Relaxed structures: CoC4N6

In CoC4N6, one N atom in 24 (next to 1 C) was replaced by O, S or Se. All runs used one cell of 44 atoms, in which the atoms and the lattice relaxed.

CoC4N6 (Pnnm), spin-polarized, relaxed in r2SCAN:
{"group": "Pnnm", "cell": {"a": 6.739, "b": 6.749, "c": 7.082}, "sites": [["C", "8h", 0.1897, 0.1878, 0.3417], ["Co", "2a", 0, 0, 0], ["N", "4g", 0.2414, 0.7563, 0], ["N", "8h", 0.1369, 0.1353, 0.1938]]}

CoC4N6 (Pnnm), spin-polarized, relaxed in HSE06:
{"group": "Pnnm", "cell": {"a": 7.0, "b": 7.007, "c": 7.011}, "sites": [["C", "8h", 0.1895, 0.1879, 0.3417], ["Co", "2a", 0, 0, 0], ["N", "4g", 0.2423, 0.7557, 0], ["N", "8h", 0.1333, 0.132, 0.1972]]}

S substituting for N (next to 1 C) in CoC4N6 (Pnnm), 1 in 24, spin-polarized, relaxed in r2SCAN:
44
Lattice="6.6748 6.6751 0.0006 6.8874 -6.8886 0.1389 -6.8498 0.1751 -7.2118" pbc="T T T"
N 1.676 -5.06 -7.056
N 5.065 -1.685 -7.057
Co 6.673 0.003 -7.026
S 1.379 -1.369 -6.229
C -2.183 -1.988 -6.021
C 1.98 2.189 -6.02
C 2.223 -4.711 -5.933
C 4.715 -2.231 -5.934
N 0.756 5.923 -5.875
N -0.848 0.843 -5.584
N 5.789 0.881 -5.606
N 2.343 2.496 -4.959
N 4.183 4.326 -4.959
N 2.638 -4.465 -4.874
N 4.469 -2.644 -4.874
C 1.146 5.533 -4.853
C 1.515 -1.505 -4.693
C -1.248 1.242 -4.568
C 5.394 1.276 -4.586
N 1.605 5.075 -3.729
Co 3.236 3.438 -3.575
Co 3.567 -3.568 -3.49
N 1.702 -1.693 -3.473
N 4.885 1.782 -3.506
N 5.127 -5.136 -3.342
C 7.97 -1.291 -2.516
C 1.199 -1.192 -2.396
C 5.302 1.366 -2.342
C 5.555 -5.561 -2.194
N 2.309 2.538 -2.178
N 4.139 4.363 -2.179
N 2.553 -4.38 -2.122
N 4.385 -2.558 -2.123
N 7.529 -0.85 -1.535
N 0.833 -0.829 -1.357
N 5.616 1.051 -1.265
N 5.889 -5.894 -1.132
C 4.687 -2.187 -1.063
C 8.855 1.994 -1.062
C 2.038 2.153 -1.114
C 4.526 4.631 -1.115
Co 6.72 -0.045 0.007
N 5.097 -1.687 0.061
N 8.352 1.587 0.062

S substituting for N (next to 1 C) in CoC4N6 (Pnnm), 1 in 24, spin-polarized, relaxed in PBEsol:
44
Lattice="6.5946 6.5987 -0.0002 6.8784 -6.8835 0.0716 -6.7704 0.1767 -7.1261" pbc="T T T"
N 1.675 -5.052 -7.037
N 5.056 -1.683 -7.037
Co 6.63 -0.037 -6.987
S 1.41 -1.399 -6.195
C -2.114 -1.985 -5.977
C 1.978 2.12 -5.978
C 2.244 -4.717 -5.917
C 4.72 -2.252 -5.917
N 0.687 5.916 -5.766
N -0.796 0.793 -5.584
N 5.742 0.847 -5.615
N 2.69 -4.473 -4.861
N 4.475 -2.697 -4.861
N 2.331 2.473 -4.918
N 4.127 4.261 -4.918
C 1.122 5.481 -4.773
C 1.533 -1.522 -4.647
C -1.217 1.213 -4.575
C 5.335 1.254 -4.595
N 1.606 4.999 -3.663
Co 3.202 3.394 -3.556
Co 3.638 -3.64 -3.505
N 4.834 1.754 -3.504
N 5.141 -5.151 -3.42
N 1.646 -1.635 -3.414
C 7.966 -1.368 -2.508
C 5.275 1.314 -2.353
C 5.56 -5.57 -2.261
C 1.163 -1.155 -2.33
N 2.638 -4.423 -2.16
N 4.426 -2.645 -2.159
N 2.301 2.51 -2.183
N 4.09 4.291 -2.183
N 7.509 -0.913 -1.531
N 0.803 -0.799 -1.274
N 5.632 0.956 -1.295
N 5.894 -5.905 -1.192
C 4.727 -2.236 -1.104
C 8.823 1.875 -1.104
C 1.99 2.133 -1.118
C 4.468 4.601 -1.119
N 5.122 -1.71 0.018
Co 6.696 -0.102 -0.037
N 8.296 1.48 0.017

S substituting for N (next to 1 C) in CoC4N6 (Pnnm), 1 in 24, spin-polarized, relaxed in HSE06:
44
Lattice="6.9477 6.9481 -0.0007 7.2059 -7.2072 0.0892 -7.1229 0.1765 -7.1249" pbc="T T T"
N 1.782 -5.284 -7.017
N 5.292 -1.79 -7.018
Co 6.951 -0.005 -6.973
S 1.442 -1.424 -6.126
C -2.251 -2.098 -5.976
C 2.09 2.26 -5.978
C 2.357 -4.937 -5.908
C 4.944 -2.364 -5.909
N 0.714 6.237 -5.747
N 6.036 0.905 -5.574
N -0.855 0.851 -5.534
N 2.822 -4.666 -4.884
N 4.672 -2.828 -4.885
N 2.454 2.635 -4.947
N 4.317 4.488 -4.946
C 1.153 5.801 -4.772
C 1.594 -1.577 -4.602
C -1.287 1.281 -4.552
C 5.606 1.334 -4.59
N 1.644 5.314 -3.673
Co 3.804 -3.804 -3.49
N 5.09 1.848 -3.517
Co 3.37 3.577 -3.548
N 5.392 -5.401 -3.388
N 1.766 -1.749 -3.385
C 8.328 -1.376 -2.506
C 5.538 1.399 -2.373
C 1.239 -1.229 -2.329
C 5.825 -5.834 -2.245
N 2.782 -4.628 -2.109
N 4.636 -2.788 -2.108
N 2.438 2.657 -2.138
N 4.295 4.504 -2.138
N 7.871 -0.922 -1.546
N 0.828 -0.824 -1.332
N 5.907 1.03 -1.341
N 6.184 -6.192 -1.208
C 4.951 -2.356 -1.083
C 9.294 2.007 -1.085
C 2.119 2.248 -1.104
C 4.705 4.822 -1.105
N 5.348 -1.823 0.029
Co 7.01 -0.066 -0.031
N 8.758 1.612 0.027

Se substituting for N (next to 1 C) in CoC4N6 (Pnnm), 1 in 24, spin-polarized, relaxed in r2SCAN:
44
Lattice="6.675 6.6663 0.0002 6.9817 -6.9737 0.1634 -6.9077 0.2332 -7.2229" pbc="T T T"
N -5.234 1.858 -7.204
N -1.873 5.242 -7.203
Co 6.712 -0.035 -6.998
Se 1.424 -1.448 -6.309
C -2.242 -1.93 -6.025
C 1.945 2.229 -6.023
C 2.318 -4.793 -5.921
C 4.787 -2.302 -5.92
N 0.686 5.974 -5.859
N -0.88 0.887 -5.605
N 5.817 0.868 -5.6
N 2.305 2.533 -4.96
N 4.132 4.375 -4.961
N 2.751 -4.573 -4.864
N 4.568 -2.737 -4.863
C 1.084 5.573 -4.845
C 1.605 -1.626 -4.631
C -1.255 1.264 -4.572
C 5.4 1.286 -4.597
N 1.54 5.114 -3.718
Co 3.202 3.471 -3.574
Co 3.669 -3.665 -3.478
N 4.88 1.808 -3.529
N 1.738 -1.757 -3.403
N 5.231 -5.211 -3.308
C 7.983 -1.318 -2.498
C 5.294 1.393 -2.362
C 1.223 -1.235 -2.344
C 5.666 -5.647 -2.167
N 2.295 2.552 -2.174
N 4.114 4.385 -2.174
N 2.644 -4.465 -2.113
N 4.458 -2.63 -2.113
N 7.518 -0.849 -1.54
N 0.844 -0.851 -1.317
N 5.612 1.075 -1.287
N 6.005 -5.987 -1.109
C 4.717 -2.224 -1.055
C 8.914 1.942 -1.053
C 2.05 2.145 -1.111
C 4.518 4.632 -1.11
Co 6.703 -0.027 -0.022
N 5.081 -1.682 0.065
N 8.375 1.576 0.067

Se substituting for N (next to 1 C) in CoC4N6 (Pnnm), 1 in 24, spin-polarized, relaxed in PBEsol:
44
Lattice="6.5918 6.5864 0.0005 6.9687 -6.9642 0.0785 -6.8168 0.2253 -7.1313" pbc="T T T"
N 1.741 -5.101 -7.033
N 5.096 -1.73 -7.032
Co 6.662 -0.07 -6.963
Se 1.486 -1.499 -6.281
C -2.155 -1.946 -5.988
C 1.955 2.146 -5.986
C 2.336 -4.796 -5.918
C 4.792 -2.326 -5.917
N 0.614 5.969 -5.736
N -0.81 0.813 -5.603
N 5.761 0.836 -5.612
N 2.803 -4.582 -4.865
N 4.578 -2.795 -4.865
N 2.299 2.501 -4.925
N 4.084 4.295 -4.925
C 1.064 5.518 -4.758
C 1.641 -1.657 -4.584
C -1.213 1.219 -4.58
C 5.339 1.259 -4.605
Co 3.17 3.42 -3.559
N 1.551 5.03 -3.65
Co 3.741 -3.738 -3.508
N 4.83 1.769 -3.521
N 5.246 -5.234 -3.411
N 1.642 -1.658 -3.35
C 7.992 -1.405 -2.499
C 5.272 1.327 -2.371
C 5.665 -5.654 -2.253
C 1.163 -1.173 -2.276
N 2.725 -4.502 -2.164
N 4.498 -2.717 -2.165
N 2.287 2.52 -2.183
N 4.066 4.308 -2.183
N 7.515 -0.926 -1.541
N 5.637 0.961 -1.318
N 5.996 -5.985 -1.182
N 0.804 -0.81 -1.221
C 4.763 -2.282 -1.109
C 8.883 1.819 -1.108
C 1.995 2.129 -1.117
C 4.454 4.601 -1.117
Co 6.693 -0.101 -0.07
N 5.123 -1.724 0.009
N 8.325 1.458 0.011

Se substituting for N (next to 1 C) in CoC4N6 (Pnnm), 1 in 24, spin-polarized, relaxed in HSE06:
44
Lattice="6.9516 6.9416 0.0016 7.3035 -7.2941 0.1137 -7.1866 0.234 -7.1393" pbc="T T T"
N 1.843 -5.33 -7.003
N 5.323 -1.829 -7.003
Co 6.982 -0.03 -6.952
Se 1.485 -1.508 -6.2
C -2.301 -2.058 -5.982
C 2.071 2.287 -5.98
C 2.441 -5.011 -5.898
C 5.005 -2.427 -5.898
N 0.635 6.3 -5.742
N -0.889 0.894 -5.557
N 6.06 0.898 -5.57
N 2.924 -4.766 -4.876
N 4.761 -2.911 -4.876
N 2.439 2.654 -4.947
N 4.283 4.519 -4.946
C 1.078 5.857 -4.773
C -1.301 1.309 -4.561
C 5.618 1.341 -4.596
C 1.677 -1.701 -4.533
N 1.568 5.368 -3.674
Co 3.896 -3.891 -3.48
N 5.096 1.865 -3.531
Co 3.359 3.587 -3.547
N 5.49 -5.47 -3.361
N 1.797 -1.82 -3.307
C 8.343 -1.396 -2.493
C 5.545 1.417 -2.386
C 1.254 -1.266 -2.277
C 5.931 -5.909 -2.224
N 2.865 -4.705 -2.098
N 4.702 -2.853 -2.099
N 2.438 2.658 -2.136
N 4.281 4.513 -2.134
N 7.874 -0.926 -1.545
N 5.918 1.043 -1.356
N 0.827 -0.832 -1.3
N 6.292 -6.272 -1.188
C 4.983 -2.396 -1.074
C 9.361 1.954 -1.072
C 2.134 2.241 -1.101
C 4.698 4.821 -1.1
Co 7.009 -0.055 -0.054
N 5.345 -1.833 0.034
N 8.798 1.592 0.037
